Relaxed structures: KInS2

In KInS2, every K atom was replaced by Rb or Cs. Each began in the structure of KInS2, and the atoms and the lattice relaxed within its symmetry.

KInS2 (I-4m2), relaxed in PBEsol (VASP):
{"group": "I-4m2", "cell": {"a": 3.85, "c": 13.762}, "sites": [["In", "2d", 0, 0.5, 0.75], ["K", "2a", 0, 0, 0], ["S", "4e", 0, 0, 0.3632]]}

KInS2 (I-4m2), relaxed in LDA (SIESTA):
{"group": "I-4m2", "cell": {"a": 3.807, "c": 13.505}, "sites": [["In", "2d", 0, 0.5, 0.75], ["K", "2a", 0, 0, 0], ["S", "4e", 0, 0, 0.3669]]}

RbInS2 (I-4m2), relaxed in PBEsol (VASP):
{"group": "I-4m2", "cell": {"a": 3.897, "c": 14.129}, "sites": [["In", "2d", 0, 0.5, 0.75], ["Rb", "2a", 0, 0, 0], ["S", "4e", 0, 0, 0.3586]]}

RbInS2 (I-4m2), relaxed in LDA (SIESTA):
{"group": "I-4m2", "cell": {"a": 3.857, "c": 13.897}, "sites": [["In", "2d", 0, 0.5, 0.75], ["Rb", "2a", 0, 0, 0], ["S", "4e", 0, 0, 0.3619]]}

CsInS2 (I-4m2), relaxed in r2SCAN (VASP):
{"group": "I-4m2", "cell": {"a": 3.99, "c": 14.897}, "sites": [["Cs", "2a", 0, 0, 0], ["In", "2d", 0, 0.5, 0.75], ["S", "4e", 0, 0, 0.3507]]}

CsInS2 (I-4m2), relaxed in PBEsol (VASP):
{"group": "I-4m2", "cell": {"a": 3.951, "c": 14.633}, "sites": [["Cs", "2a", 0, 0, 0], ["In", "2d", 0, 0.5, 0.75], ["S", "4e", 0, 0, 0.3532]]}

CsInS2 (I-4m2), relaxed in LDA (SIESTA):
{"group": "I-4m2", "cell": {"a": 3.91, "c": 14.4}, "sites": [["Cs", "2a", 0, 0, 0], ["In", "2d", 0, 0.5, 0.75], ["S", "4e", 0, 0, 0.3562]]}

RbInS2 (I-4m2), held on the lattice of KInS2, relaxed in r2SCAN (VASP):
{"group": "I-4m2", "cell": {"a": 3.876, "c": 13.914}, "sites": [["In", "2d", 0, 0.5, 0.75], ["Rb", "2a", 0, 0, 0], ["S", "4e", 0, 0, 0.3597]]}

RbInS2 (I-4m2), held on the lattice of KInS2, relaxed in PBEsol (VASP):
{"group": "I-4m2", "cell": {"a": 3.849, "c": 13.763}, "sites": [["In", "2d", 0, 0.5, 0.75], ["Rb", "2a", 0, 0, 0], ["S", "4e", 0, 0, 0.3615]]}

RbInS2 (I-4m2), held on the lattice of KInS2, relaxed in LDA (SIESTA):
{"group": "I-4m2", "cell": {"a": 3.807, "c": 13.508}, "sites": [["In", "2d", 0, 0.5, 0.75], ["Rb", "2a", 0, 0, 0], ["S", "4e", 0, 0, 0.3648]]}
